Crystal record: Pb4ZnSn3Se4Te4 (C2/m)

Pb4ZnSn3Se4Te4 was modelled from PbCdSeTe (P2/m; itself made from PbTe by substitution) by replacing Cd by Mg, then replacing Mg by Sn, then replacing 25% of the Sn by Zn in an ordered pattern.

VASP relaxed the cell in r2SCAN, with PBE PAW potentials (Zn, Se, Sn_d, Te, Pb_d), a 450 eV cutoff, Gaussian smearing of 0.1 eV. A copy was also relaxed with PBEsol (VASP) and the machine-learned potential MACE-MPA-0.

Computing times, on virtual CPUs of a shared Intel Xeon server
Method | k-points | One run
r2SCAN (VASP) | 5×5×5 | 11 min on 16 CPUs
PBEsol (VASP) | 5×5×5 | 3.5 min on 12 CPUs
MACE-MPA-0 | n/a | under 1 s on 1 CPU
One run is the wall time to compute the 16-atom cell from scratch, at fixed geometry with those k-points, plus any analysis of its bands, orbitals and charges, which differs between methods.

A machine-learned potential finds that this structure, once disturbed, distorts and gains at least 40 meV per atom.

The crystal is monoclinic (C2/m). Its primitive cell in POSCAR format:
Pb4ZnSn3Se4Te4
1.0
0 8.8896 0
2.4443 -4.4448 -7.1313
-7.6009 4.4448 -0.0944
Se Zn Sn Te Pb
4 1 3 4 4
Direct
0.0001 0.2509 0.2443
0.5065 0.2509 0.2443
0.9935 0.7491 0.7557
0.4999 0.7491 0.7557
0.25 0 0
0.75 0 0
0.75 0.5 0
0.25 0.5 0
0.5026 0.7471 0.2419
0.0304 0.7758 0.2149
0.9974 0.2529 0.7581
0.4696 0.2242 0.7851
0.25 0 0.5
0.75 0 0.5
0.25 0.5 0.5
0.75 0.5 0.5

At 0 K, MACE-MPA-0 finds it unstable, with imaginary vibration at the zone centre (down to 103i cm⁻¹).

Method | Formation energy (eV/atom) | Volume per atom (Å³) | Bulk modulus (GPa)
r2SCAN | −0.403 | 30.24 | n/a
PBEsol | −0.335 | 29.03 | n/a
MACE-MPA-0 | −0.370 | 31.03 | 35

It has no band gap in r2SCAN.